Relaxed structures: CdZnSe2

One point defect at a time was put into CdZnSe2: Se vacancy (next to 3 Cd and 1 Zn); Cd vacancy. The perfect cell has 32 atoms. Its lattice was held, and the atoms relaxed.

A neutral Se vacancy (next to 3 Cd and 1 Zn) in CdZnSe2 (Pmn21), 32-atom cell, relaxed in r2SCAN (VASP):
31
Lattice="0 7.2925 6.7897 0 -7.2925 6.7897 8.2889 0 6.7897" pbc="T T T"
Cd 0 0.448 0.643
Cd 1.512 -0.516 3.096
Zn 0 3.66 3.535
Se 2.034 -0.769 5.809
Se 0 3.134 5.889
Se 0 -4.361 6.018
Se 6.26 -0.76 6.111
Zn 2.005 -3.072 6.697
Cd 0 0.57 6.805
Cd 4.087 0.618 6.769
Zn 2.094 4.183 6.84
Se 2.096 -3.108 9.24
Se 6.193 4.185 9.24
Se 6.249 -3.187 9.321
Se 2.04 4.106 9.321
Se 3.941 -6.572 9.429
Se 0 0.674 9.437
Se 4.348 0.721 9.429
Cd 6.777 -0.516 9.886
Zn 4.154 -4.233 10.198
Cd 2.196 -0.6 10.249
Zn 4.135 3.06 10.198
Zn 0 2.982 10.261
Se 6.254 -0.769 12.598
Se 4.154 -4.147 12.683
Se 4.135 3.146 12.683
Se 2.029 -0.76 12.901
Zn 6.283 -3.072 13.487
Cd 4.201 0.618 13.559
Zn 6.195 4.183 13.63
Cd 6.093 -0.6 17.039

A neutral Se vacancy (next to 3 Cd and 1 Zn) in CdZnSe2 (Pmn21), 32-atom cell, relaxed in PBEsol (Quantum ESPRESSO):
31
Lattice="0 7.2287 6.7422 0 -7.2287 6.7422 8.2374 0 6.7422" pbc="T T T"
Cd 0 0.442 0.651
Cd 1.5 -0.506 3.065
Zn 0 3.61 3.502
Se 2.022 -0.756 5.751
Se 0 3.107 5.855
Se 0 -4.337 5.985
Se 6.223 -0.744 6.073
Zn 1.989 -3.044 6.65
Cd 4.057 0.613 6.724
Cd 0 0.564 6.753
Zn 2.079 4.145 6.793
Se 2.09 -3.08 9.172
Se 6.147 4.149 9.172
Se 6.214 -3.151 9.262
Se 2.023 4.078 9.262
Se 3.918 -6.524 9.363
Se 0 0.666 9.367
Se 4.319 0.705 9.363
Cd 6.738 -0.506 9.808
Zn 4.132 -4.196 10.127
Zn 4.106 3.033 10.127
Cd 2.175 -0.599 10.181
Zn 0 2.959 10.197
Se 6.216 -0.756 12.494
Se 4.129 -4.11 12.598
Se 4.108 3.119 12.598
Se 2.015 -0.744 12.815
Zn 6.249 -3.044 13.392
Cd 4.18 0.613 13.466
Zn 6.158 4.145 13.535
Cd 6.062 -0.599 16.923

A neutral Cd vacancy in CdZnSe2 (Pmn21), 32-atom cell, spin-polarized, relaxed in r2SCAN (VASP):
31
Lattice="0 7.2925 6.7897 0 -7.2925 6.7897 8.2889 0 6.7897" pbc="T T T"
Se 0 0.763 2.343
Cd 1.97 -0.62 3.359
Zn 0 2.967 3.356
Se 0 -4.18 5.918
Se 0 3.127 5.853
Se 2.121 -0.748 6.018
Se 6.447 -0.709 6.136
Zn 2.02 -3.1 6.781
Cd 0 0.647 6.793
Cd 4.271 0.64 6.799
Zn 2.058 4.24 6.778
Se 2.066 -3.156 9.287
Se 6.223 -3.159 9.281
Se 2.066 4.134 9.281
Se 6.223 4.136 9.287
Se 0 0.771 9.426
Se 4.128 0.739 9.458
Cd 6.319 -0.62 10.149
Zn 4.144 -4.198 10.189
Zn 4.145 3.094 10.189
Cd 2.038 -0.684 10.308
Zn 0 3.106 10.266
Se 4.147 -4.124 12.684
Se 4.141 3.169 12.684
Se 6.168 -0.748 12.808
Se 1.842 -0.709 12.926
Zn 6.269 -3.1 13.57
Cd 4.017 0.64 13.589
Zn 6.231 4.24 13.568
Se 4.161 0.739 16.248
Cd 6.251 -0.684 17.098

A neutral Cd vacancy in CdZnSe2 (Pmn21), 32-atom cell, spin-polarized, relaxed in PBEsol (Quantum ESPRESSO) (doubtful):
31
Lattice="0 7.2287 6.7422 0 -7.2287 6.7422 8.2374 0 6.7422" pbc="T T T"
Se 0 0.756 2.261
Cd 1.945 -0.602 3.327
Zn 0 2.936 3.327
Se 0 3.099 5.809
Se 0 -4.203 5.898
Se 2.097 -0.739 5.965
Se 6.45 -0.67 6.122
Zn 1.997 -3.078 6.728
Cd 4.246 0.611 6.732
Zn 2.05 4.22 6.722
Cd 0 0.641 6.757
Se 2.051 -3.12 9.226
Se 6.187 -3.129 9.218
Se 2.05 4.1 9.218
Se 6.186 4.108 9.226
Se 4.1 0.723 9.379
Se 0 0.757 9.369
Zn 4.116 -4.164 10.119
Cd 6.293 -0.602 10.069
Zn 4.122 3.064 10.119
Zn 0 3.084 10.207
Cd 2.031 -0.672 10.271
Se 4.122 -4.093 12.601
Se 4.116 3.136 12.601
Se 6.14 -0.739 12.707
Se 1.787 -0.67 12.864
Zn 6.241 -3.078 13.47
Cd 3.991 0.611 13.474
Zn 6.187 4.22 13.465
Se 4.137 0.723 16.121
Cd 6.206 -0.672 17.013
